Relaxed structures: Li2BaTa2O7

One point defect at a time was put into Li2BaTa2O7: Li vacancy; Ta vacancy; Ta interstitial. The perfect cell has 24 atoms. Its lattice was held, and the atoms relaxed.

A neutral Li vacancy in Li2BaTa2O7 (I4/mmm), 24-atom cell, spin-polarized, relaxed in PBEsol (VASP):
{"group": "C222", "cell": {"a": 5.631, "b": 18.16, "c": 5.631}, "sites": [["Ba", "4k", 0.25, 0.25, 0.7508], ["Li", "2a", 0, 0, 0], ["Li", "2b", 0, 0.5, 0], ["Li", "2c", 0, 0.5, 0.5], ["O", "4g", 0, 0.1406, 0], ["O", "4g", 0, 0.3559, 0], ["O", "4h", 0, 0.1431, 0.5], ["O", "4h", 0, 0.3588, 0.5], ["O", "4k", 0.25, 0.25, 0.2482], ["O", "8l", 0.2365, 0.4703, 0.2369], ["Ta", "8l", 0.2482, 0.1306, 0.2516]]}

A neutral Ta vacancy in Li2BaTa2O7 (I4/mmm), 24-atom cell, spin-polarized, relaxed in PBEsol (VASP):
23
Lattice="3.9816 3.9816 0 3.9816 -3.9816 0 1.9908 1.9908 -9.0798" pbc="T T T"
O 3.982 3.982 -9.063
Ba 1.991 1.991 -8.904
Ba 5.972 1.991 -8.901
O 6.021 -0.003 -6.99
O 7.966 1.942 -6.99
O 3.979 2.039 -6.99
O 5.924 3.985 -6.99
Ta 3.982 3.982 -6.844
O 3.982 3.982 -4.959
O 3.982 0 -4.843
Li 5.951 -0.01 -4.779
Li 3.972 1.969 -4.779
Li 7.973 2.012 -4.779
Li 5.994 3.991 -4.779
O 5.972 1.991 -4.069
O 1.991 1.991 -4.028
Ta 1.991 1.991 -2.153
Ta 5.972 1.991 -2.163
O 3.987 -1.988 -1.985
O 1.994 0.005 -1.985
O 5.969 -0.005 -1.985
O 3.977 1.988 -1.985
O 5.972 1.991 -0.159

A neutral Ta interstitial in Li2BaTa2O7 (I4/mmm), 24-atom cell, relaxed in PBEsol (VASP):
25
Lattice="3.9816 3.9816 0 3.9816 -3.9816 0 1.9908 1.9908 -9.0798" pbc="T T T"
Ba 5.966 5.879 -8.988
O 3.997 1.896 -7.142
O 7.945 1.903 -7.133
Ta 3.982 -0.124 -7.035
O 5.97 -0.1 -6.994
Ta 3.978 3.915 -6.982
O 5.971 3.905 -7.036
Ta 3.984 1.906 -5.071
O 3.974 -0.163 -4.981
O 7.97 0.029 -4.854
Li 5.919 -0.096 -4.627
Li 7.961 1.958 -4.613
Li 6.026 3.895 -4.595
O 2.229 1.916 -4.21
O 5.741 1.912 -4.22
Li 3.977 3.94 -2.915
O 3.984 -2.112 -2.244
O 1.937 -0.077 -2.158
O 6.028 -0.077 -2.162
Ta 1.998 1.914 -2.1
Ta 5.968 1.913 -2.117
O 3.982 1.969 -2.053
O 1.953 1.911 -0.059
O 6.01 1.887 -0.084
Ba 3.988 -0.083 -0.047
